Crystal record: Ga2BP3 (Cmc21)

Ga2BP3 was built from GaP (P63mc) by replacing 33.3% of the Ga by B in an ordered pattern.

How was it computed?
r2SCAN: meta-GGA DFT, gave the structure
HSE06: hybrid DFT, at the r2SCAN geometry
PBEsol: plane-wave DFT, relaxed for itself

Computing times, on virtual CPUs of a shared AMD EPYC server
Method | k-points | One run
r2SCAN | 4×4×4 | 66 s on 1 CPU
PBEsol | 4×4×4 | 37 s on 1 CPU
HISS | 2×3×3 | 1.7 min on 1 CPU
HSE06 | 2×3×3 | 64 s on 1 CPU
One run is the wall time to compute the 12-atom cell from scratch, at fixed geometry with those k-points, plus any analysis of its bands, orbitals and charges, which differs between methods.

The formation energy's elemental references include orthorhombic P. The hardness isn't simulated, but is estimated as 0.151 times the shear modulus, by Teter's empirical rule. In tests on known covalent crystals, that was typically within 20% of the measured hardness, and at times 50% off. It leaves out the hardening of real samples by alloying, dopants and other defects.

Where are the atoms?
Orthorhombic, Cmc21 (No. 36), with a = 10.886 Å, b = 6.279 Å, c = 5.951 Å
P 4a (0, 0.366, 0.340), 8b (0.3525, 0.306, 0.393)
B 4a (0, 0.648, 0.496)
Ga 8b (0.3391, 0.334, 0.000)

Ga has 4 P at 2.35 to 2.36 Å; B has 4 P at 1.98 to 2.05 Å.

What is known of its stability?
At 0 K, r2SCAN finds no imaginary vibration at the zone centre. Its r2SCAN energy of mixing from GaP and BP in the P63mc structure is +91 meV/atom.

What does the calculation predict?
Property | r2SCAN | HSE06 | PBEsol
Band gap (eV) | 1.42 | 1.87 | 1.04
Formation energy (eV/atom) | −0.410 | n/a | −0.334
Volume per atom (Å³) | 16.95 | n/a | 16.75
Mean static permittivity | 11.0 | n/a | 12.3
Bulk modulus (GPa) | n/a | n/a | 106
Vickers hardness estimate (GPa) | n/a | n/a | 11.0

In r2SCAN the gap is indirect; the valence edge is mainly P p; the conduction edge is mainly Ga s, Ga p and P p.